Crystal record: Li2AgAu5 (C222)

This crystal was derived from CaAg3 (I4/mmm) by replacing Ca by Li, then replacing 83.3% of the Ag by Au in an ordered pattern.

Method
The geometry is from LDA (VASP, 520 eV cutoff) under symmetry constraints. Values from the machine-learned potential MACE-MPA-0 follow a separate relaxation.

Computing times, on virtual CPUs of a shared server
Method | k-points | One run
LDA (VASP) | 8×8×6 | 3.3 min on 2 CPUs
MACE-MPA-0 | n/a | under 1 s on 1 CPU
One run is the wall time to compute the 8-atom cell from scratch, at fixed geometry with those k-points, plus any analysis of its bands, orbitals and charges, which differs between methods.

The density of states is a broadened average over interpolated bands, and can be 20% or more from the value at the Fermi level itself.

Structure
The crystal is orthorhombic (C222). Its primitive cell in extended XYZ format, in Å:
8
Lattice="-1.954 1.954 4.0649 1.954 -1.954 4.0649 3.907 3.907 0" pbc="T T T"
Li 3.882 3.882 0
Li 1.979 1.979 4.065
Au 0 1.954 2.032
Au 3.907 1.953 2.032
Au 1.953 3.907 2.032
Au 0.021 0.021 4.065
Au 1.933 1.933 0
Ag 1.954 0 2.032

Stability
At 0 K, MACE-MPA-0 finds no imaginary vibration in a supercell of 64 atoms. Its LDA energy of mixing from LiAg3 and LiAu3 in the I4/mmm structure is −16 meV/atom.

Properties
Property | LDA | MACE-MPA-0
Formation energy (eV/atom) | −0.349 | −0.336
Volume per atom (Å³) | 15.52 | 17.10
Bulk modulus (GPa) | n/a | 90
Density of states within 0.4 eV of E_F (states/eV per atom) | 0.24 | n/a

It has no band gap in LDA, and the states at the Fermi level are mainly Au d and Au p.